Tetragonal MnFe4Co2Ni from first principles

The starting structure is that of Fe5Co3 (Im-3m), with 1/3 of the Co replaced by Ni and 1/5 of the Fe replaced by Mn in one ordered arrangement.

VASP relaxed the cell in PBEsol, with PBE PAW potentials (Mn_pv, Fe, Co, Ni), a 500 eV cutoff, Gaussian smearing of 0.1 eV. That geometry also served for the hybrid HSE06 (our DFT code).

Computing times, on virtual CPUs of a shared Intel Xeon server
Method | k-points | One run
PBEsol (VASP) | 9×9×9 | not given
rMS-RPBEl (VASP) | 9×9×9 | not given
r2SCAN (our DFT code) | 9×9×9 | 2.6 min on 1 CPU
HSE06 (our DFT code) | 7×7×7 | 65 s on 12 CPUs
RPA@PBEsol (VASP) | n/a | not given
PBEsol+DMFT (w2dynamics) | 10×10×10 | not given
One run is the wall time to compute the 8-atom cell from scratch, at fixed geometry with those k-points, plus any analysis of its bands, orbitals and charges, which differs between methods. The RPA's time for a cell covers about twenty starts of its program, on the primitive cell and several k-meshes, which count as one run. DMFT's k-points and times are for primitive cells, which can have fewer atoms, and one run covers its bands and all the iterations of its loop.

The formation energy's elemental references include antiferromagnetic fcc Mn. The anisotropy is the energy with the spins across an axis, as a mean over such directions, less that with them along it. Here that axis is the crystal's main axis of symmetry. It is the spin-orbit part alone, with no dipolar or shape energy, for a perfectly ordered crystal at 0 K, from the magnetic force theorem on a finer k-mesh than the one listed (in the first method, 16×16×16). In tests on 17 metals, PBEsol gave the measured sign for 16, but came within a factor of two for only 10. HSE06 tends to make a metal's bands too wide and its moments too large, so a GGA is often nearer to measurement. Bulk MnFe4Co2Ni was computed with parallel spins. At its relaxed geometry under PBEsol, one antiparallel start ends about 75 meV per magnetic atom higher, and no other order was tried.

The crystal is tetragonal (I4/mmm). Its primitive cell in POSCAR format:
MnFe4Co2Ni
1.0
-2.804 2.804 2.8038
2.804 -2.804 2.8038
2.804 2.804 -2.8038
Mn Fe Co Ni
1 4 2 1
Direct
0 0 0
0.5 0 0
0 0 0.5
0 0.5 0
0.5 0.5 0.5
0.5 0 0.5
0 0.5 0.5
0.5 0.5 0

Property | Method and value
Formation energy (eV/atom) | PBEsol gives 0.066
Spin moment per atom (μB) | PBEsol gives 2.08, HSE06 gives 2.47
Volume per atom (Å³) | PBEsol gives 11.02
Magnetocrystalline anisotropy (positive for an easy axis), in meV/atom | PBEsol gives 0.019

It has no band gap in PBEsol. It has none in HSE06 either. r2SCAN in our DFT code disagrees on the formation energy, giving −0.069 eV/atom. Dynamical mean-field theory (PBEsol+DMFT in w2dynamics; U = 7.3 eV and J = 0.88 eV on Co d; U = 6.6 eV and J = 0.82 eV on Fe d; U = 6 eV and J = 0.76 eV on Mn d; U = 8.5 eV and J = 0.93 eV on Ni d) describes the paramagnet at 600 K. Such results depend on U and J. The paramagnet is a bad metal, in which d electrons of Mn and Fe scatter too strongly to form quasiparticles, so it has no mass enhancement. It has unscreened d moments of up to 2.3 μB.

At 0 K, PBEsol in our DFT code finds no imaginary vibration at the zone centre. In PBEsol it is unstable against its elements. The RPA's numerical error is about 5 meV per atom in a crystal with a clear gap and 15 in one without (40 in a magnetic metal), or at times three times that, so it doesn't resolve smaller differences. Its formation energies count from magnetic elements whose own energies can be 0.1 to 0.2 eV per atom off. In RPA@PBEsol (VASP), at the PBEsol geometry and so with some strain energy, this crystal's formation energy from the elements is −0.019 eV/atom.